ZrTi3Si2Ge2 (Pmmm)

This crystal was modelled from HfTi3Si2Ge2 (Pmm2; itself made from TiSi by substitution) by replacing Hf by Ta, then replacing Ta by Zr.

Structure relaxed by PBE in the program VASP. Also run on that structure: rSCAN (GPAW). Relaxed separately: the machine-learned potential PET-MAD-S 1.6.

Computing times, on virtual CPUs of a shared server
Method | k-points | One run
PBE (VASP) | 11×5×9 | not given
rSCAN (GPAW) | 11×5×9 | 7.1 min on 8 CPUs
PET-MAD-S 1.6 | n/a | under 1 s on 1 CPU
One run is the wall time to compute the 8-atom cell from scratch, at fixed geometry with those k-points, plus any analysis of its bands, orbitals and charges, which differs between methods.

A machine-learned potential finds that this structure, once disturbed, distorts and gains at least 56 meV per atom. The density of states is a broadened average over interpolated bands, and can be 20% or more from the value at the Fermi level itself.

data_ZrTi3Si2Ge2
_symmetry_space_group_name_H-M 'Pmmm'
_symmetry_Int_Tables_number 47
_cell_length_a 3.749
_cell_length_b 4.561
_cell_length_c 7.638
_cell_angle_alpha 90
_cell_angle_beta 90
_cell_angle_gamma 90
loop_
_atom_site_label
_atom_site_fract_x
_atom_site_fract_y
_atom_site_fract_z
Si1 0.5 0.5 0.2445
Ti1 0 0.5 0.5
Ti2 0.5 0 0
Ti3 0 0.5 0
Ge1 0 0 0.2392
Zr1 0.5 0 0.5

Method | Formation energy (eV/atom) | Volume per atom (Å³) | Density of states at E_F (states/eV per atom)
PBE | −0.479 | 16.33 | 0.59
PET-MAD-S 1.6 | −0.496 | 16.08 | n/a
rSCAN | n/a | n/a | 0.52

It has no band gap in PBE, and the states at the Fermi level are mainly Ti d.

At 0 K, PET-MAD-S 1.6 finds it unstable against strain.